Monoclinic Hf2ZrTi3NiAl2 from first principles

This crystal was modelled from Hf3Ti3PtAl2 (Amm2; itself made from Hf6PtAl2 by substitution) by replacing Pt by Ni, then replacing 33.3% of the Hf by Zr in an ordered pattern.

We optimised the atoms and lattice with plane-wave PBEsol in GPAW, keeping the symmetry. For comparison we relaxed it with the machine-learned potential SevenNet-0.

Computing times, on virtual CPUs of a shared server
Method | k-points | One run
PBEsol (GPAW) | 9×5×5 | 2.7 min on 8 CPUs
SCAN (GPAW) | 9×5×5 | 6.2 min on 8 CPUs
SevenNet-0 | n/a | under 1 s on 1 CPU
One run is the wall time to compute the 9-atom cell from scratch, at fixed geometry with those k-points, plus any analysis of its bands, orbitals and charges, which differs between methods.

The density of states is a broadened average over interpolated bands, and can be 20% or more from the value at the Fermi level itself. The properties listed below are for a state with no moment on Ni.

Property | PBEsol | SevenNet-0
Formation energy (eV/atom) | −0.287 | −0.313
Volume per atom (Å³) | 17.58 | 18.15
Bulk modulus (GPa) | n/a | 102
Density of states within 0.4 eV of E_F (states/eV per atom) | 1.04 | n/a

It has no band gap in PBEsol.

At 0 K, SevenNet-0 finds it unstable, with imaginary vibration in a supercell of 36 atoms (down to 49i cm⁻¹). Its PBEsol energy of mixing from Hf3Ti3NiAl2 and Zr3Ti3NiAl2 in the Amm2 structure is +3 meV/atom.

data_Hf2ZrTi3NiAl2
_symmetry_space_group_name_H-M 'Pm'
_symmetry_Int_Tables_number 6
_cell_length_a 7.589
_cell_length_b 3.167
_cell_length_c 7.597
_cell_angle_alpha 90
_cell_angle_beta 119.92
_cell_angle_gamma 90
loop_
_atom_site_label
_atom_site_fract_x
_atom_site_fract_y
_atom_site_fract_z
Al1 0.3361 0.5 0.6625
Al2 0.6753 0.5 0.3382
Ti1 0.7402 0.5 0.9988
Ti2 0.6059 0 0.6064
Ti3 0.9992 0 0.3951
Zr1 0.2565 0.5 0.2582
Hf1 0.9979 0.5 0.7411
Hf2 0.4033 0 0.9999
Ni1 0.9856 0 0.9997